Crystal record: In3PAsSb (C222)

This crystal was built from Ga3PAsSb (C222; itself made from GaSb by substitution) by replacing Ga by In.

Method
The geometry is from r2SCAN (our DFT code, 500 eV cutoff) under symmetry constraints. Values from the hybrid HSE06 (our DFT code) follow a separate relaxation.

Computing times, on virtual CPUs of a shared AMD EPYC server
Method | k-points | One run
r2SCAN (our DFT code) | 5×5×5 | 2.1 min on 1 CPU
mBJ (VASP) | 5×5×5 | not given
MN15-L (VASP) | 5×5×5 | not given
CAM-B3LYP (VASP) | 3×3×3 | not given
HSE06 (our DFT code) | 3×3×3 | 64 s on 2 CPUs
One run is the wall time to compute the 12-atom cell from scratch, at fixed geometry with those k-points, plus any analysis of its bands, orbitals and charges, which differs between methods. Semilocal runs correct the energies, forces and stresses of HSE06 (our DFT code) for a coarse k-mesh, and a single run's time leaves them out.

Spin-orbit coupling is left out of the properties listed below, though the crystal holds Sb. The formation energy's elemental references include orthorhombic P. For the thermal conductivity, force constants were fitted to randomly displaced supercells, with k-meshes of their own, for the phonons' Boltzmann equation with three-phonon, four-phonon and isotope scattering. The crystal is perfect, ordered and at its 0 K volume, and conduction and scattering by electrons are left out. With r2SCAN or PBEsol, half of about 90 measured crystals came within a fifth and nine in ten within a factor of 2, not counting the softest and most anharmonic, for which no value is given. Where a gap was too narrow for Born charges, long-range dipole forces are left out, which in tests changed a value by up to about 10%. A random alloy can conduct several times less than an ordered one, and tens of times less if its masses differ widely. A learned potential lacks long-range dipole forces, and is typically 10 to 25% from DFT. The HSE06 k-mesh is coarse, which can put its gap about 0.1 eV off.

Properties
Property | Method and value
Band gap (eV) | r2SCAN gives 0.10, HSE06 gives 0.38
Formation energy (eV/atom) | r2SCAN gives −0.304, HSE06 gives −0.274
Volume per atom (Å³) | r2SCAN gives 29.63, HSE06 gives 29.56
Mean lattice thermal conductivity at 300 K (W/(m K)) | r2SCAN gives 12.0

The r2SCAN gap is so narrow that the bands may be crossed or inverted. CAM-B3LYP typically makes a semiconductor's gap 2.5 eV too wide. The hybrid CAM-B3LYP in the program VASP disagrees on the band gap, giving 2.40 eV. PBEsol in our DFT code disagrees on the formation energy, giving −0.129 eV/atom.

Stability
At 0 K, r2SCAN finds no imaginary vibration at the zone centre.

Structure
data_In3PAsSb
_symmetry_space_group_name_H-M 'C222'
_symmetry_Int_Tables_number 21
_cell_length_a 6.19
_cell_length_b 18.563
_cell_length_c 6.19
_cell_angle_alpha 90
_cell_angle_beta 90
_cell_angle_gamma 90
loop_
_atom_site_label
_atom_site_fract_x
_atom_site_fract_y
_atom_site_fract_z
P1 0 0.5 0
P2 0 0 0.5
In1 0.25 0.25 0.7251
In2 0.2576 0.0761 0.2539
As1 0 0.3386 0.5
Sb1 0 0.165 0